Relaxed structures: TaO2F

In TaO2F, every Ta atom was replaced by V or Nb. Each began in the structure of TaO2F, and the atoms and the lattice relaxed within its symmetry.

TaO2F (Imma), relaxed in GAM (VASP):
{"group": "Imma", "cell": {"a": 5.642, "b": 7.675, "c": 5.687}, "sites": [["F", "4c", 0.25, 0.25, 0.25], ["O", "4a", 0, 0, 0], ["O", "4d", 0.25, 0.25, 0.75], ["Ta", "4e", 0, 0.25, 0.9685]]}

TaO2F (Imma), relaxed in HISS (our DFT code):
{"group": "Imma", "cell": {"a": 5.597, "b": 7.62, "c": 5.621}, "sites": [["F", "4c", 0.25, 0.25, 0.25], ["O", "4a", 0, 0, 0], ["O", "4d", 0.25, 0.25, 0.75], ["Ta", "4e", 0, 0.25, 0.9703]]}

TaO2F (Imma), relaxed in vdW-DF-C09 (SIESTA):
{"group": "Imma", "cell": {"a": 5.616, "b": 7.68, "c": 5.64}, "sites": [["F", "4c", 0.25, 0.25, 0.25], ["O", "4a", 0, 0, 0], ["O", "4d", 0.25, 0.25, 0.75], ["Ta", "4e", 0, 0.25, 0.9724]]}

VO2F (Imma), unstable to distortion according to a learned potential, relaxed in HSE06 (our DFT code):
{"group": "Imma", "cell": {"a": 5.244, "b": 7.07, "c": 5.281}, "sites": [["F", "4c", 0.25, 0.25, 0.25], ["O", "4a", 0, 0, 0], ["O", "4d", 0.25, 0.25, 0.75], ["V", "4e", 0, 0.25, 0.9669]]}

VO2F (Imma), unstable to distortion according to a learned potential, relaxed in PBEsol (our DFT code):
{"group": "Imma", "cell": {"a": 5.259, "b": 7.136, "c": 5.293}, "sites": [["F", "4c", 0.25, 0.25, 0.25], ["O", "4a", 0, 0, 0], ["O", "4d", 0.25, 0.25, 0.75], ["V", "4e", 0, 0.25, 0.9697]]}

VO2F (Imma), unstable to distortion according to a learned potential, relaxed in r2SCAN (our DFT code):
{"group": "Imma", "cell": {"a": 5.265, "b": 7.132, "c": 5.294}, "sites": [["F", "4c", 0.25, 0.25, 0.25], ["O", "4a", 0, 0, 0], ["O", "4d", 0.25, 0.25, 0.75], ["V", "4e", 0, 0.25, 0.9689]]}

VO2F (Imma), unstable to distortion according to a learned potential, relaxed in GAM (VASP):
{"group": "Imma", "cell": {"a": 5.34, "b": 7.205, "c": 5.375}, "sites": [["F", "4c", 0.25, 0.25, 0.25], ["O", "4a", 0, 0, 0], ["O", "4d", 0.25, 0.25, 0.75], ["V", "4e", 0, 0.25, 0.9675]]}

VO2F (Imma), unstable to distortion according to a learned potential, relaxed in HISS (our DFT code):
{"group": "Imma", "cell": {"a": 5.215, "b": 7.019, "c": 5.254}, "sites": [["F", "4c", 0.25, 0.25, 0.25], ["O", "4a", 0, 0, 0], ["O", "4d", 0.25, 0.25, 0.75], ["V", "4e", 0, 0.25, 0.9662]]}

VO2F (Imma), unstable to distortion according to a learned potential, relaxed in vdW-DF-C09 (SIESTA):
{"group": "Imma", "cell": {"a": 5.272, "b": 7.155, "c": 5.299}, "sites": [["F", "4c", 0.25, 0.25, 0.25], ["O", "4a", 0, 0, 0], ["O", "4d", 0.25, 0.25, 0.75], ["V", "4e", 0, 0.25, 0.9704]]}

NbO2F (Imma), unstable to distortion according to a learned potential, relaxed in GAM (VASP):
{"group": "Imma", "cell": {"a": 5.657, "b": 7.67, "c": 5.686}, "sites": [["F", "4c", 0.25, 0.25, 0.25], ["Nb", "4e", 0, 0.25, 0.9683], ["O", "4a", 0, 0, 0], ["O", "4d", 0.25, 0.25, 0.75]]}

NbO2F (Imma), unstable to distortion according to a learned potential, relaxed in HISS (our DFT code):
{"group": "Imma", "cell": {"a": 5.593, "b": 7.587, "c": 5.61}, "sites": [["F", "4c", 0.25, 0.25, 0.25], ["Nb", "4e", 0, 0.25, 0.9696], ["O", "4a", 0, 0, 0], ["O", "4d", 0.25, 0.25, 0.75]]}

NbO2F (Imma), unstable to distortion according to a learned potential, relaxed in vdW-DF-C09 (SIESTA):
{"group": "Imma", "cell": {"a": 5.631, "b": 7.684, "c": 5.644}, "sites": [["F", "4c", 0.25, 0.25, 0.25], ["Nb", "4e", 0, 0.25, 0.9727], ["O", "4a", 0, 0, 0], ["O", "4d", 0.25, 0.25, 0.75]]}

VO2F (Imma), held on the lattice of TaO2F, relaxed in HSE06 (our DFT code):
{"group": "Imma", "cell": {"a": 5.613, "b": 7.647, "c": 5.641}, "sites": [["F", "4c", 0.25, 0.25, 0.25], ["O", "4a", 0, 0, 0], ["O", "4d", 0.25, 0.25, 0.75], ["V", "4e", 0, 0.25, 0.9584]]}

VO2F (Imma), held on the lattice of TaO2F, relaxed in PBEsol (our DFT code):
{"group": "Imma", "cell": {"a": 5.611, "b": 7.672, "c": 5.638}, "sites": [["F", "4c", 0.25, 0.25, 0.25], ["O", "4a", 0, 0, 0], ["O", "4d", 0.25, 0.25, 0.75], ["V", "4e", 0, 0.25, 0.9618]]}

VO2F (Imma), held on the lattice of TaO2F, relaxed in r2SCAN (our DFT code):
{"group": "Imma", "cell": {"a": 5.615, "b": 7.665, "c": 5.637}, "sites": [["F", "4c", 0.25, 0.25, 0.25], ["O", "4a", 0, 0, 0], ["O", "4d", 0.25, 0.25, 0.75], ["V", "4e", 0, 0.25, 0.9613]]}

VO2F (Imma), held on the lattice of TaO2F, relaxed in GAM (VASP):
{"group": "Imma", "cell": {"a": 5.642, "b": 7.675, "c": 5.687}, "sites": [["F", "4c", 0.25, 0.25, 0.25], ["O", "4a", 0, 0, 0], ["O", "4d", 0.25, 0.25, 0.75], ["V", "4e", 0, 0.25, 0.9611]]}

VO2F (Imma), held on the lattice of TaO2F, relaxed in HISS (our DFT code):
{"group": "Imma", "cell": {"a": 5.597, "b": 7.62, "c": 5.621}, "sites": [["F", "4c", 0.25, 0.25, 0.25], ["O", "4a", 0, 0, 0], ["O", "4d", 0.25, 0.25, 0.75], ["V", "4e", 0, 0.25, 0.9575]]}

VO2F (Imma), held on the lattice of TaO2F, relaxed in vdW-DF-C09 (SIESTA):
{"group": "Imma", "cell": {"a": 5.617, "b": 7.68, "c": 5.64}, "sites": [["F", "4c", 0.25, 0.25, 0.25], ["O", "4a", 0, 0, 0], ["O", "4d", 0.25, 0.25, 0.75], ["V", "4e", 0, 0.25, 0.9629]]}
